Orthorhombic Ba2Ir2CoRhB4 from first principles

Ba2Ir2CoRhB4 was modelled from BaIrRhB2 (I-4m2) by replacing 50% of the Rh by Co in an ordered pattern.

r2SCAN: meta-GGA DFT, gave the structure
HSE06: hybrid DFT, relaxed for itself
PBEsol: plane-wave DFT, relaxed for itself
MACE-MPA-0: machine-learned potential, relaxed for itself

Computing times, on virtual CPUs of a shared AMD EPYC server
Method | k-points | One run
r2SCAN | 6×6×6 | 1.9 min on 1 CPU
PBEsol | 6×6×6 | 67 s on 1 CPU
r2SCAN+rVV10 | 6×6×6 | 61 s on 1 CPU
HSE06 | 6×6×6 | 76 s on 6 CPUs
HSEsol | 6×6×6 | 68 s on 6 CPUs
MACE-MPA-0 | n/a | under 1 s on 1 CPU
One run is the wall time to compute the 10-atom cell from scratch, at fixed geometry with those k-points, plus any analysis of its bands, orbitals and charges, which differs between methods.

The properties listed below are for a state with no moment on Co. HSE06 tends to make a metal's bands too wide and its moments too large, so a GGA is often nearer to measurement. The density of states is a broadened average over interpolated bands, and can be 20% or more from the value at the Fermi level itself.

Property | r2SCAN | HSE06 | PBEsol | MACE-MPA-0
Formation energy (eV/atom) | −0.511 | −0.490 | −0.449 | −0.442
Volume per atom (Å³) | 17.06 | 17.01 | 16.56 | 17.78
Bulk modulus (GPa) | n/a | 103 | 106 | 82
Density of states within 0.4 eV of E_F (states/eV per atom) | 0.29 | 0.17 | 0.32 | n/a
Shear modulus (GPa) | n/a | 63 | 61 | 41
Debye temperature from elasticity (K) | n/a | 352 | 344 | 288

It has no band gap in r2SCAN. It has none in HSE06 or HSEsol either.

At 0 K, r2SCAN finds no imaginary vibration at the zone centre. Its r2SCAN energy of mixing from BaIrRhB2 and BaIrCoB2 in the I-4m2 structure is +4 meV/atom.

The crystal is orthorhombic (C222). Its primitive cell in extended XYZ format, in Å:
10
Lattice="-3.8568 3.8568 0 -3.8575 -3.8575 0 1.9287 1.9287 5.7326" pbc="T T T"
B -3.8 3.857 3.634
B -3.914 -0.001 3.634
B -1.928 1.986 2.099
B -5.786 1.871 2.099
Co -1.928 3.857 2.866
Rh -1.929 0 2.866
Ba -3.854 3.854 0
Ba -3.86 0.003 0
Ir -3.857 1.928 2.866
Ir 0 1.929 2.866